Relaxed structures: Ti3Hg

One point defect at a time was put into Ti3Hg: Ti vacancy; Hg-on-Ti antisite; Hg vacancy. The perfect cell has 32 atoms. Its lattice was held, and the atoms relaxed.

Ti3Hg (Pm-3n), relaxed in PBE (VASP):
{"group": "Pm-3n", "cell": {"a": 5.195}, "sites": [["Hg", "2a", 0, 0, 0], ["Ti", "6d", 0, 0.25, 0.5]]}

A neutral Ti vacancy in Ti3Hg (Pm-3n), 32-atom cell, relaxed in PBE (VASP):
{"group": "I-4m2", "cell": {"a": 10.39, "c": 10.39}, "sites": [["Hg", "8i", 0, 0.2512, 0.3754], ["Hg", "8i", 0, 0.2522, 0.8735], ["Ti", "2a", 0, 0, 0], ["Ti", "2b", 0, 0, 0.5], ["Ti", "2c", 0, 0.5, 0.25], ["Ti", "4e", 0, 0, 0.25], ["Ti", "4f", 0, 0.5, 0.5123], ["Ti", "16j", 0.1247, 0.2474, 0.6259], ["Ti", "16j", 0.1262, 0.2527, 0.1243]]}

A neutral Hg-on-Ti antisite in Ti3Hg (Pm-3n), 32-atom cell, relaxed in PBE (VASP):
{"group": "I-4m2", "cell": {"a": 10.39, "c": 10.39}, "sites": [["Hg", "2d", 0, 0.5, 0.75], ["Hg", "8i", 0, 0.2459, 0.8805], ["Hg", "8i", 0, 0.2481, 0.3744], ["Ti", "2a", 0, 0, 0], ["Ti", "2b", 0, 0, 0.5], ["Ti", "2c", 0, 0.5, 0.25], ["Ti", "4e", 0, 0, 0.2509], ["Ti", "4f", 0, 0.5, 0.0151], ["Ti", "16j", 0.1242, 0.2494, 0.6258], ["Ti", "16j", 0.1277, 0.251, 0.1269]]}

A neutral Hg vacancy in Ti3Hg (Pm-3n), 32-atom cell, relaxed in PBE (VASP):
{"group": "Im-3", "cell": {"a": 10.39}, "sites": [["Hg", "6b", 0, 0, 0.5], ["Hg", "8c", 0.25, 0.25, 0.25], ["Ti", "24g", 0, 0.2482, 0.1249], ["Ti", "24g", 0, 0.2501, 0.3749]]}
